Zr8Mo (I4/mmm)

Zr8Mo was modelled from Ta8Mo (I4/mmm) by replacing Ta by Zr.

How was it computed?
The DFT code relaxed the cell in PBEsol, with the DFT code's soft PAW datasets, plane waves to 420 eV, Gaussian smearing of 0.1 eV. A copy was also relaxed with the hybrid HSE06.

Computing times, on virtual CPUs of a shared AMD EPYC server
Method | k-points | One run
PBEsol | 11×11×11 | 2.4 min on 1 CPU
r2SCAN | 11×11×11 | 1.8 min on 1 CPU
HSE06 | 10×10×10 | 55 s on 16 CPUs
One run is the wall time to compute the 9-atom cell from scratch, at fixed geometry with those k-points, plus any analysis of its bands, orbitals and charges, which differs between methods.

A machine-learned potential finds that this structure, once disturbed, distorts and gains at least 13 meV per atom. PBEsol: This metal's shear constants change too much with the k-mesh or smearing to give. HSE06 tends to make a metal's bands too wide and its moments too large, so a GGA is often nearer to measurement. The density of states is a broadened average over interpolated bands, and can be 20% or more from the value at the Fermi level itself.

Where are the atoms?
The crystal is tetragonal (I4/mmm). Its primitive cell in JSON:
{"lattice_angstrom": [[0.0, 0.0, -3.3373], [5.3398, -5.3398, -1.6686], [-5.3398, -5.3398, 1.6686]], "species": ["Mo", "Zr", "Zr", "Zr", "Zr", "Zr", "Zr", "Zr", "Zr"], "fractional": [[0.0, 0.0, 0.0], [0.6534, 0.0, 0.3067], [0.3466, 0.0, 0.6933], [0.3466, 0.3067, 0.0], [0.6534, 0.6933, 0.0], [0.6669, 0.3331, 0.6669], [0.3331, 0.6669, 0.3331], [0.0, 0.6669, 0.6669], [0.0, 0.3331, 0.3331]]}

What does the calculation predict?
Property | Method and value
Formation energy (eV/atom) | PBEsol gives 0.044, HSE06 gives 0.138
Volume per atom (Å³) | PBEsol gives 21.15, HSE06 gives 22.29
Bulk modulus (GPa) | PBEsol gives 97
Density of states at E_F (states/eV per atom) | PBEsol gives 1.51, HSE06 gives 1.24

It has no band gap in PBEsol, and the states at the Fermi level are mainly Zr d. It has none in HSE06 either. The force field EAM has no result, as it relaxes the crystal to another structure.

What is known of its stability?
At 0 K, PBEsol finds it unstable, with imaginary vibration at the zone centre (down to 40i cm⁻¹). In PBEsol it is unstable against its elements.